Relaxed structures: MgAl2O4

The amount of S in MgAl2O4 was varied, by putting it in place of one O atom (next to 4 Al) in cells of 70, 42 and 28 atoms. In each cell the atoms and the lattice relaxed.

MgAl2O4 (Cmcm), relaxed in r2SCAN+rVV10 (our DFT code):
{"group": "Cmcm", "cell": {"a": 2.77, "b": 9.154, "c": 9.353}, "sites": [["Al", "8f", 0, 0.3657, 0.5731], ["Mg", "4c", 0, 0.1116, 0.75], ["O", "4a", 0, 0, 0], ["O", "4c", 0, 0.4518, 0.75], ["O", "8f", 0, 0.27, 0.1103]]}

S substituting for O (next to 4 Al) in MgAl2O4 (Cmcm), 2.5% S, relaxed in HSE06 (our DFT code):
{"group": "C2/m", "cell": {"a": 9.276, "b": 14.034, "c": 9.382, "beta": 90.61}, "sites": [["Al", "4i", 0.1338, 0.5, 0.9295], ["Al", "4i", 0.1369, 0.5, 0.5744], ["Al", "8j", 0.1306, 0.3014, 0.9277], ["Al", "8j", 0.1355, 0.2989, 0.5735], ["Al", "8j", 0.1358, 0.101, 0.569], ["Al", "8j", 0.1512, 0.1063, 0.9157], ["Mg", "4i", 0.1043, 0, 0.2559], ["Mg", "8j", 0.1037, 0.4009, 0.2602], ["Mg", "8j", 0.1088, 0.1999, 0.2428], ["O", "2c", 0, 0, 0.5], ["O", "4g", 0, 0.2069, 0], ["O", "4g", 0, 0.4009, 0], ["O", "4h", 0, 0.2004, 0.5], ["O", "4h", 0, 0.4003, 0.5], ["O", "4i", 0.0518, 0.5, 0.7486], ["O", "4i", 0.2209, 0.5, 0.1175], ["O", "4i", 0.2299, 0.5, 0.3948], ["O", "8j", 0.0487, 0.3, 0.7482], ["O", "8j", 0.0528, 0.1026, 0.7448], ["O", "8j", 0.2275, 0.2959, 0.1132], ["O", "8j", 0.2289, 0.1004, 0.3872], ["O", "8j", 0.2292, 0.3008, 0.3923], ["O", "8j", 0.237, 0.1019, 0.1042], ["S", "2a", 0, 0, 0]]}

S substituting for O (next to 4 Al) in MgAl2O4 (Cmcm), 2.5% S, relaxed in PBEsol (our DFT code):
{"group": "C2/m", "cell": {"a": 9.307, "b": 14.087, "c": 9.405, "beta": 90.58}, "sites": [["Al", "4i", 0.134, 0.5, 0.9294], ["Al", "4i", 0.1366, 0.5, 0.5744], ["Al", "8j", 0.1307, 0.3014, 0.9276], ["Al", "8j", 0.1353, 0.299, 0.5735], ["Al", "8j", 0.1357, 0.1009, 0.5692], ["Al", "8j", 0.1504, 0.1065, 0.9159], ["Mg", "4i", 0.1051, 0, 0.2551], ["Mg", "8j", 0.1041, 0.4009, 0.2593], ["Mg", "8j", 0.1092, 0.1999, 0.2438], ["O", "2c", 0, 0, 0.5], ["O", "4g", 0, 0.2063, 0], ["O", "4g", 0, 0.4008, 0], ["O", "4h", 0, 0.2005, 0.5], ["O", "4h", 0, 0.4003, 0.5], ["O", "4i", 0.0516, 0.5, 0.7489], ["O", "4i", 0.2208, 0.5, 0.1174], ["O", "4i", 0.2295, 0.5, 0.3943], ["O", "8j", 0.0485, 0.3, 0.7483], ["O", "8j", 0.0524, 0.1025, 0.7449], ["O", "8j", 0.2269, 0.2959, 0.1133], ["O", "8j", 0.2286, 0.1004, 0.387], ["O", "8j", 0.2288, 0.3007, 0.3919], ["O", "8j", 0.2363, 0.1018, 0.1049], ["S", "2a", 0, 0, 0]]}

S substituting for O (next to 4 Al) in MgAl2O4 (Cmcm), 2.5% S, relaxed in r2SCAN (our DFT code):
{"group": "C2/m", "cell": {"a": 9.287, "b": 14.049, "c": 9.395, "beta": 90.59}, "sites": [["Al", "4i", 0.1336, 0.5, 0.9292], ["Al", "4i", 0.1367, 0.5, 0.5745], ["Al", "8j", 0.1306, 0.3014, 0.9275], ["Al", "8j", 0.1354, 0.2989, 0.5736], ["Al", "8j", 0.1357, 0.1009, 0.5691], ["Al", "8j", 0.1508, 0.1063, 0.9157], ["Mg", "4i", 0.105, 0, 0.2554], ["Mg", "8j", 0.1042, 0.4009, 0.2599], ["Mg", "8j", 0.1093, 0.1999, 0.2433], ["O", "2c", 0, 0, 0.5], ["O", "4g", 0, 0.2069, 0], ["O", "4g", 0, 0.4009, 0], ["O", "4h", 0, 0.2004, 0.5], ["O", "4h", 0, 0.4003, 0.5], ["O", "4i", 0.0515, 0.5, 0.7487], ["O", "4i", 0.2209, 0.5, 0.1174], ["O", "4i", 0.2299, 0.5, 0.3946], ["O", "8j", 0.0485, 0.3001, 0.7482], ["O", "8j", 0.0526, 0.1026, 0.7448], ["O", "8j", 0.2276, 0.296, 0.1132], ["O", "8j", 0.2289, 0.1004, 0.3872], ["O", "8j", 0.2293, 0.3008, 0.3922], ["O", "8j", 0.237, 0.1019, 0.1046], ["S", "2a", 0, 0, 0]]}

S substituting for O (next to 4 Al) in MgAl2O4 (Cmcm), 2.5% S, relaxed in SG4 (VASP):
{"group": "C2/m", "cell": {"a": 9.291, "b": 14.064, "c": 9.392, "beta": 90.58}, "sites": [["Al", "4i", 0.134, 0.5, 0.9294], ["Al", "4i", 0.1365, 0.5, 0.5744], ["Al", "8j", 0.1307, 0.3014, 0.9275], ["Al", "8j", 0.1353, 0.299, 0.5735], ["Al", "8j", 0.1357, 0.1008, 0.5692], ["Al", "8j", 0.1501, 0.1066, 0.916], ["Mg", "4i", 0.1055, 0, 0.2548], ["Mg", "8j", 0.1043, 0.4008, 0.2591], ["Mg", "8j", 0.1093, 0.1998, 0.244], ["O", "2c", 0, 0, 0.5], ["O", "4g", 0, 0.2061, 0], ["O", "4g", 0, 0.4008, 0], ["O", "4h", 0, 0.2005, 0.5], ["O", "4h", 0, 0.4003, 0.5], ["O", "4i", 0.0516, 0.5, 0.7489], ["O", "4i", 0.2207, 0.5, 0.1174], ["O", "4i", 0.2293, 0.5, 0.3941], ["O", "8j", 0.0485, 0.2999, 0.7483], ["O", "8j", 0.0523, 0.1025, 0.7449], ["O", "8j", 0.2266, 0.2959, 0.1134], ["O", "8j", 0.2284, 0.1004, 0.387], ["O", "8j", 0.2286, 0.3007, 0.3917], ["O", "8j", 0.236, 0.1018, 0.1052], ["S", "2a", 0, 0, 0]]}

S substituting for O (next to 4 Al) in MgAl2O4 (Cmcm), 2.5% S, relaxed in r2SCAN+rVV10 (our DFT code):
{"group": "C2/m", "cell": {"a": 9.269, "b": 14.022, "c": 9.376, "beta": 90.58}, "sites": [["Al", "4i", 0.1336, 0.5, 0.9292], ["Al", "4i", 0.1365, 0.5, 0.5744], ["Al", "8j", 0.1305, 0.3014, 0.9275], ["Al", "8j", 0.1353, 0.299, 0.5736], ["Al", "8j", 0.1356, 0.1009, 0.5692], ["Al", "8j", 0.1504, 0.1064, 0.9158], ["Mg", "4i", 0.1056, 0, 0.255], ["Mg", "8j", 0.1046, 0.4008, 0.2595], ["Mg", "8j", 0.1096, 0.1999, 0.2438], ["O", "2c", 0, 0, 0.5], ["O", "4g", 0, 0.2066, 0], ["O", "4g", 0, 0.4009, 0], ["O", "4h", 0, 0.2005, 0.5], ["O", "4h", 0, 0.4003, 0.5], ["O", "4i", 0.0514, 0.5, 0.7487], ["O", "4i", 0.2209, 0.5, 0.1174], ["O", "4i", 0.2298, 0.5, 0.3943], ["O", "8j", 0.0484, 0.3, 0.7482], ["O", "8j", 0.0524, 0.1026, 0.7448], ["O", "8j", 0.2273, 0.296, 0.1133], ["O", "8j", 0.2289, 0.1004, 0.3871], ["O", "8j", 0.2291, 0.3007, 0.3919], ["O", "8j", 0.2367, 0.1019, 0.105], ["S", "2a", 0, 0, 0]]}

S substituting for O (next to 4 Al) in MgAl2O4 (Cmcm), 4.17% S, relaxed in HSE06 (our DFT code):
{"group": "C2/m", "cell": {"a": 9.345, "b": 8.488, "c": 9.396, "beta": 90.83}, "sites": [["Al", "4i", 0.1324, 0.5, 0.9313], ["Al", "4i", 0.1355, 0.5, 0.573], ["Al", "8j", 0.1369, 0.1667, 0.57], ["Al", "8j", 0.1467, 0.1764, 0.9157], ["Mg", "4i", 0.1064, 0, 0.2554], ["Mg", "8j", 0.1024, 0.3355, 0.2525], ["O", "2c", 0, 0, 0.5], ["O", "4g", 0, 0.3401, 0], ["O", "4h", 0, 0.3348, 0.5], ["O", "4i", 0.0525, 0.5, 0.7486], ["O", "4i", 0.2239, 0.5, 0.116], ["O", "4i", 0.2294, 0.5, 0.3933], ["O", "8j", 0.052, 0.1697, 0.7434], ["O", "8j", 0.2287, 0.1671, 0.3902], ["O", "8j", 0.2323, 0.1641, 0.1087], ["S", "2a", 0, 0, 0]]}

S substituting for O (next to 4 Al) in MgAl2O4 (Cmcm), 4.17% S, relaxed in PBEsol (our DFT code):
{"group": "C2/m", "cell": {"a": 9.376, "b": 8.518, "c": 9.419, "beta": 90.82}, "sites": [["Al", "4i", 0.1326, 0.5, 0.9312], ["Al", "4i", 0.1353, 0.5, 0.5732], ["Al", "8j", 0.1368, 0.1667, 0.5701], ["Al", "8j", 0.1463, 0.1767, 0.9157], ["Mg", "4i", 0.1069, 0, 0.255], ["Mg", "8j", 0.103, 0.3354, 0.2524], ["O", "2c", 0, 0, 0.5], ["O", "4g", 0, 0.3396, 0], ["O", "4h", 0, 0.3349, 0.5], ["O", "4i", 0.0524, 0.5, 0.7489], ["O", "4i", 0.2237, 0.5, 0.1161], ["O", "4i", 0.2291, 0.5, 0.3929], ["O", "8j", 0.0516, 0.1696, 0.7434], ["O", "8j", 0.2284, 0.1672, 0.3898], ["O", "8j", 0.2316, 0.1641, 0.1091], ["S", "2a", 0, 0, 0]]}

S substituting for O (next to 4 Al) in MgAl2O4 (Cmcm), 4.17% S, relaxed in r2SCAN (our DFT code):
{"group": "C2/m", "cell": {"a": 9.356, "b": 8.496, "c": 9.41, "beta": 90.81}, "sites": [["Al", "4i", 0.1323, 0.5, 0.9311], ["Al", "4i", 0.1354, 0.5, 0.5732], ["Al", "8j", 0.1368, 0.1667, 0.5701], ["Al", "8j", 0.1465, 0.1763, 0.9156], ["Mg", "4i", 0.107, 0, 0.255], ["Mg", "8j", 0.103, 0.3354, 0.2526], ["O", "2c", 0, 0, 0.5], ["O", "4g", 0, 0.3402, 0], ["O", "4h", 0, 0.3348, 0.5], ["O", "4i", 0.0523, 0.5, 0.7486], ["O", "4i", 0.2239, 0.5, 0.1159], ["O", "4i", 0.2294, 0.5, 0.3932], ["O", "8j", 0.0518, 0.1698, 0.7434], ["O", "8j", 0.2288, 0.1671, 0.3901], ["O", "8j", 0.2324, 0.1642, 0.1089], ["S", "2a", 0, 0, 0]]}

S substituting for O (next to 4 Al) in MgAl2O4 (Cmcm), 4.17% S, relaxed in SG4 (VASP):
{"group": "C2/m", "cell": {"a": 9.359, "b": 8.504, "c": 9.406, "beta": 90.82}, "sites": [["Al", "4i", 0.1327, 0.5, 0.9311], ["Al", "4i", 0.1352, 0.5, 0.5732], ["Al", "8j", 0.1367, 0.1667, 0.5701], ["Al", "8j", 0.1461, 0.1767, 0.9158], ["Mg", "4i", 0.107, 0, 0.2548], ["Mg", "8j", 0.1033, 0.3353, 0.2523], ["O", "2c", 0, 0, 0.5], ["O", "4g", 0, 0.3393, 0], ["O", "4h", 0, 0.3348, 0.5], ["O", "4i", 0.0523, 0.5, 0.749], ["O", "4i", 0.2236, 0.5, 0.1161], ["O", "4i", 0.2289, 0.5, 0.3928], ["O", "8j", 0.0515, 0.1696, 0.7434], ["O", "8j", 0.2283, 0.1672, 0.3896], ["O", "8j", 0.2312, 0.1641, 0.1093], ["S", "2a", 0, 0, 0]]}

S substituting for O (next to 4 Al) in MgAl2O4 (Cmcm), 4.17% S, relaxed in r2SCAN+rVV10 (our DFT code):
{"group": "C2/m", "cell": {"a": 9.338, "b": 8.479, "c": 9.392, "beta": 90.81}, "sites": [["Al", "4i", 0.1323, 0.5, 0.931], ["Al", "4i", 0.1353, 0.5, 0.5732], ["Al", "8j", 0.1366, 0.1667, 0.5701], ["Al", "8j", 0.1462, 0.1765, 0.9156], ["Mg", "4i", 0.1074, 0, 0.2549], ["Mg", "8j", 0.1035, 0.3353, 0.2525], ["O", "2c", 0, 0, 0.5], ["O", "4g", 0, 0.3399, 0], ["O", "4h", 0, 0.3348, 0.5], ["O", "4i", 0.0521, 0.5, 0.7487], ["O", "4i", 0.2238, 0.5, 0.116], ["O", "4i", 0.2293, 0.5, 0.3929], ["O", "8j", 0.0516, 0.1698, 0.7434], ["O", "8j", 0.2287, 0.1671, 0.3899], ["O", "8j", 0.2322, 0.1643, 0.1092], ["S", "2a", 0, 0, 0]]}

S substituting for O (next to 4 Al) in MgAl2O4 (Cmcm), 6.25% S, relaxed in HSE06 (our DFT code):
{"group": "P-1", "cell": {"a": 4.903, "b": 5.747, "c": 9.845, "alpha": 73.09, "beta": 83.91, "gamma": 74.98}, "sites": [["Al", "2i", 0.275, 0.9616, 0.4307], ["Al", "2i", 0.2788, 0.6194, 0.0796], ["Al", "2i", 0.2839, 0.455, 0.4277], ["Al", "2i", 0.3163, 0.129, 0.0858], ["Mg", "2i", 0.1769, 0.1106, 0.7217], ["Mg", "2i", 0.1983, 0.5803, 0.7725], ["O", "1c", 0, 0.5, 0], ["O", "2i", 0.0112, 0.2416, 0.5083], ["O", "2i", 0.1071, 0.5773, 0.2579], ["O", "2i", 0.116, 0.0938, 0.2564], ["O", "2i", 0.4514, 0.8338, 0.6094], ["O", "2i", 0.4607, 0.6807, 0.8892], ["O", "2i", 0.4619, 0.3295, 0.607], ["O", "2i", 0.4619, 0.2015, 0.891], ["S", "1a", 0, 0, 0]]}

S substituting for O (next to 4 Al) in MgAl2O4 (Cmcm), 6.25% S, relaxed in PBEsol (our DFT code):
{"group": "P-1", "cell": {"a": 4.925, "b": 5.756, "c": 9.86, "alpha": 73.12, "beta": 83.86, "gamma": 74.38}, "sites": [["Al", "2i", 0.2747, 0.9638, 0.4301], ["Al", "2i", 0.279, 0.62, 0.0802], ["Al", "2i", 0.2807, 0.4591, 0.4285], ["Al", "2i", 0.3121, 0.1336, 0.0846], ["Mg", "2i", 0.1818, 0.1023, 0.7251], ["Mg", "2i", 0.2029, 0.5749, 0.7687], ["O", "1c", 0, 0.5, 0], ["O", "2i", 0.0084, 0.2431, 0.5083], ["O", "2i", 0.1061, 0.5804, 0.2579], ["O", "2i", 0.1137, 0.0971, 0.2561], ["O", "2i", 0.4519, 0.8333, 0.6093], ["O", "2i", 0.4587, 0.6823, 0.8884], ["O", "2i", 0.4594, 0.3304, 0.6081], ["O", "2i", 0.4607, 0.2014, 0.8903], ["S", "1a", 0, 0, 0]]}

S substituting for O (next to 4 Al) in MgAl2O4 (Cmcm), 6.25% S, relaxed in r2SCAN (our DFT code):
{"group": "P-1", "cell": {"a": 4.912, "b": 5.748, "c": 9.852, "alpha": 73.14, "beta": 83.91, "gamma": 74.7}, "sites": [["Al", "2i", 0.2748, 0.9626, 0.4303], ["Al", "2i", 0.2786, 0.6199, 0.0799], ["Al", "2i", 0.2823, 0.4571, 0.428], ["Al", "2i", 0.3139, 0.131, 0.0854], ["Mg", "2i", 0.1795, 0.1067, 0.7231], ["Mg", "2i", 0.2012, 0.5775, 0.7707], ["O", "1c", 0, 0.5, 0], ["O", "2i", 0.0098, 0.2423, 0.5083], ["O", "2i", 0.1067, 0.5788, 0.2579], ["O", "2i", 0.1148, 0.0953, 0.2564], ["O", "2i", 0.4521, 0.8336, 0.6092], ["O", "2i", 0.4609, 0.6812, 0.8889], ["O", "2i", 0.4609, 0.33, 0.6074], ["O", "2i", 0.4618, 0.2012, 0.8907], ["S", "1a", 0, 0, 0]]}

S substituting for O (next to 4 Al) in MgAl2O4 (Cmcm), 6.25% S, relaxed in SG4 (VASP):
{"group": "P-1", "cell": {"a": 4.917, "b": 5.745, "c": 9.845, "alpha": 73.13, "beta": 83.86, "gamma": 74.27}, "sites": [["Al", "2i", 0.2745, 0.9642, 0.4301], ["Al", "2i", 0.2789, 0.6201, 0.0804], ["Al", "2i", 0.2801, 0.4598, 0.4287], ["Al", "2i", 0.3112, 0.1344, 0.0844], ["Mg", "2i", 0.1831, 0.1006, 0.7259], ["Mg", "2i", 0.2036, 0.574, 0.7679], ["O", "1c", 0, 0.5, 0], ["O", "2i", 0.0078, 0.2434, 0.5081], ["O", "2i", 0.1058, 0.5811, 0.2578], ["O", "2i", 0.1132, 0.0976, 0.256], ["O", "2i", 0.4518, 0.8332, 0.6094], ["O", "2i", 0.4579, 0.6828, 0.8882], ["O", "2i", 0.4588, 0.3305, 0.6084], ["O", "2i", 0.4602, 0.2014, 0.8901], ["S", "1a", 0, 0, 0]]}

S substituting for O (next to 4 Al) in MgAl2O4 (Cmcm), 6.25% S, relaxed in r2SCAN+rVV10 (our DFT code):
{"group": "P-1", "cell": {"a": 4.906, "b": 5.732, "c": 9.829, "alpha": 73.16, "beta": 83.88, "gamma": 74.39}, "sites": [["Al", "2i", 0.2746, 0.9637, 0.4301], ["Al", "2i", 0.2789, 0.6201, 0.0804], ["Al", "2i", 0.2806, 0.4591, 0.4285], ["Al", "2i", 0.3116, 0.1335, 0.0848], ["Mg", "2i", 0.1824, 0.1023, 0.725], ["Mg", "2i", 0.2038, 0.5747, 0.7685], ["O", "1c", 0, 0.5, 0], ["O", "2i", 0.0083, 0.2431, 0.5082], ["O", "2i", 0.1061, 0.5804, 0.2579], ["O", "2i", 0.1136, 0.0971, 0.2563], ["O", "2i", 0.4524, 0.8333, 0.6092], ["O", "2i", 0.4597, 0.3304, 0.608], ["O", "2i", 0.46, 0.6821, 0.8885], ["O", "2i", 0.4612, 0.2011, 0.8903], ["S", "1a", 0, 0, 0]]}
